Relaxed structures: Sr2TiO4

One point defect at a time was put into strained Sr2TiO4: O vacancy (site 3 of 3); Ti vacancy; Sr vacancy. The perfect cell has 35 atoms. Its lattice was held, and the atoms relaxed.

Sr2TiO4 (Immm), under -0.75% of biaxial strain in the (100) plane, relaxed in PBEsol:
{"group": "Immm", "cell": {"a": 3.842, "b": 3.888, "c": 12.397}, "sites": [["O", "2b", 0, 0.5, 0.5], ["O", "2d", 0, 0.5, 0], ["O", "4i", 0, 0, 0.1591], ["Sr", "4i", 0, 0, 0.3549], ["Ti", "2a", 0, 0, 0]]}

Sr2TiO4 (Immm), under -0.75% of biaxial strain in the (100) plane, relaxed in r2SCAN:
{"group": "Immm", "cell": {"a": 3.842, "b": 3.921, "c": 12.397}, "sites": [["O", "2b", 0, 0.5, 0.5], ["O", "2d", 0, 0.5, 0], ["O", "4i", 0, 0, 0.1589], ["Sr", "4i", 0, 0, 0.3548], ["Ti", "2a", 0, 0, 0]]}

A neutral O vacancy (site 3 of 3) in Sr2TiO4 (Immm), under -0.75% of biaxial strain in the (100) plane, 35-atom cell, spin-polarized, relaxed in PBEsol:
{"group": "C2/m", "cell": {"a": 12.165, "b": 12.397, "c": 8.613, "beta": 134.52}, "sites": [["O", "2c", 0, 0, 0.5], ["O", "4g", 0, 0.3392, 0], ["O", "4i", 0.0934, 0.5, 0.8878], ["O", "4i", 0.1004, 0, 0.9035], ["O", "4i", 0.2018, 0.5, 0.2956], ["O", "4i", 0.2095, 0, 0.3116], ["O", "8j", 0.0975, 0.159, 0.3956], ["O", "8j", 0.1855, 0.3427, 0.7785], ["Sr", "4g", 0, 0.1442, 0], ["Sr", "8j", 0.1003, 0.3537, 0.3968], ["Sr", "8j", 0.1977, 0.145, 0.7951], ["Ti", "2b", 0, 0.5, 0], ["Ti", "4i", 0.1034, 0, 0.4051], ["Ti", "4i", 0.2065, 0.5, 0.8097]]}

A neutral O vacancy (site 3 of 3) in Sr2TiO4 (Immm), under -0.75% of biaxial strain in the (100) plane, 35-atom cell, spin-polarized, relaxed in r2SCAN (doubtful):
{"group": "C2/m", "cell": {"a": 12.176, "b": 12.397, "c": 8.627, "beta": 134.18}, "sites": [["O", "2c", 0, 0, 0.5], ["O", "4g", 0, 0.3395, 0], ["O", "4i", 0.0939, 0.5, 0.8885], ["O", "4i", 0.1002, 0, 0.9029], ["O", "4i", 0.2015, 0.5, 0.2958], ["O", "4i", 0.2091, 0, 0.3109], ["O", "8j", 0.0981, 0.159, 0.3962], ["O", "8j", 0.1865, 0.3427, 0.78], ["Sr", "4g", 0, 0.1445, 0], ["Sr", "8j", 0.1003, 0.3538, 0.3971], ["Sr", "8j", 0.1978, 0.1452, 0.7954], ["Ti", "2b", 0, 0.5, 0], ["Ti", "4i", 0.1037, 0, 0.4057], ["Ti", "4i", 0.2074, 0.5, 0.8112]]}

A neutral Ti vacancy in Sr2TiO4 (Immm), under -0.75% of biaxial strain in the (100) plane, 35-atom cell, spin-polarized, relaxed in PBEsol:
{"group": "C2/m", "cell": {"a": 12.165, "b": 12.397, "c": 8.613, "beta": 134.52}, "sites": [["O", "2c", 0, 0, 0.5], ["O", "2d", 0, 0.5, 0.5], ["O", "4g", 0, 0.177, 0], ["O", "4i", 0.1011, 0.5, 0.9011], ["O", "4i", 0.1024, 0, 0.898], ["O", "4i", 0.1983, 0.5, 0.297], ["O", "4i", 0.2079, 0, 0.3128], ["O", "8j", 0.0999, 0.3404, 0.3965], ["O", "8j", 0.2016, 0.1595, 0.803], ["Sr", "4g", 0, 0.3615, 0], ["Sr", "8j", 0.0949, 0.1418, 0.3816], ["Sr", "8j", 0.2134, 0.3584, 0.8083], ["Ti", "4i", 0.1018, 0.5, 0.4043], ["Ti", "4i", 0.1964, 0, 0.7994]]}

A neutral Ti vacancy in Sr2TiO4 (Immm), under -0.75% of biaxial strain in the (100) plane, 35-atom cell, spin-polarized, relaxed in r2SCAN:
{"group": "C2/m", "cell": {"a": 12.176, "b": 12.397, "c": 8.627, "beta": 134.18}, "sites": [["O", "2c", 0, 0, 0.5], ["O", "2d", 0, 0.5, 0.5], ["O", "4g", 0, 0.1749, 0], ["O", "4i", 0.1019, 0, 0.8978], ["O", "4i", 0.1021, 0.5, 0.9023], ["O", "4i", 0.1974, 0.5, 0.2955], ["O", "4i", 0.2102, 0, 0.3164], ["O", "8j", 0.0974, 0.3399, 0.3923], ["O", "8j", 0.2018, 0.1599, 0.7998], ["Sr", "4g", 0, 0.3622, 0], ["Sr", "8j", 0.097, 0.1413, 0.3884], ["Sr", "8j", 0.2094, 0.359, 0.805], ["Ti", "4i", 0.1024, 0.5, 0.4043], ["Ti", "4i", 0.1953, 0, 0.8012]]}

A neutral Sr vacancy in Sr2TiO4 (Immm), under -0.75% of biaxial strain in the (100) plane, 35-atom cell, spin-polarized, relaxed in PBEsol:
34
Lattice="0 7.6848 -3.8885 0 -3.8424 -7.7769 -6.1983 5.7636 1.9442" pbc="T T T"
Sr -1.824 5.726 -9.737
O -1.972 -0.048 -7.757
O -0.023 1.927 -7.832
Sr -4.4 3.833 -7.801
O -1.976 3.826 -7.823
O -0.109 5.764 -7.777
Sr -4.4 7.694 -7.753
O -6.186 9.62 -7.782
O -4.259 5.641 -6.02
O -4.259 9.797 -5.956
O -0.017 -0.05 -5.837
Ti -6.19 1.921 -5.833
O -4.183 1.921 -5.833
Sr -1.715 1.921 -5.833
O -6.188 3.84 -5.847
O -0.017 3.892 -5.829
Ti -6.141 5.799 -5.811
Sr -1.824 5.802 -5.817
Ti -6.133 9.588 -5.794
Sr -4.395 3.87 -3.903
O -1.972 3.891 -3.908
O -1.884 7.685 -3.888
O -1.976 0.016 -3.843
O -0.023 1.915 -3.834
Ti -6.133 5.782 -1.983
Sr -1.822 5.78 -1.98
Ti -6.141 9.57 -1.966
Sr -1.822 1.905 -1.908
O -0.096 3.842 -1.944
O -6.188 11.529 -1.93
O -4.259 5.573 -1.821
O -4.259 9.728 -1.757
Sr -4.395 3.815 0.015
O -6.186 5.749 0.005

A neutral Sr vacancy in Sr2TiO4 (Immm), under -0.75% of biaxial strain in the (100) plane, 35-atom cell, spin-polarized, relaxed in r2SCAN:
34
Lattice="0 7.6848 -3.9209 0 -3.8424 -7.8417 -6.1983 5.7636 1.9604" pbc="T T T"
Sr -1.826 5.741 -9.792
O -0.109 -1.956 -7.85
Sr -4.398 3.863 -7.883
O -1.963 3.878 -7.873
O -6.176 9.607 -7.851
O -1.971 0.015 -7.834
O -0.076 5.764 -7.842
Sr -4.398 7.664 -7.801
O -4.277 5.577 -6.034
O -4.252 9.813 -5.979
O -0.02 -0.055 -5.881
Ti -6.067 1.921 -5.881
O -4.186 1.921 -5.881
Sr -1.712 1.921 -5.881
O -0.02 3.897 -5.881
Sr -1.826 5.786 -5.892
O -6.196 7.686 -5.925
Ti -6.116 9.565 -5.853
Ti -6.166 5.786 -5.845
O -1.963 -0.036 -3.89
O -1.971 3.827 -3.928
Sr -4.382 3.89 -3.933
O -0.109 5.799 -3.912
O -1.941 7.685 -3.921
Sr -1.809 1.932 -1.97
O -0.067 3.842 -1.96
Ti -6.116 5.805 -1.989
Sr -1.809 5.753 -1.951
Ti -6.166 9.584 -1.996
O -4.252 5.557 -1.863
O -6.196 7.683 -1.917
O -4.277 9.793 -1.807
Sr -4.382 3.794 0.012
O -6.176 5.763 0.009
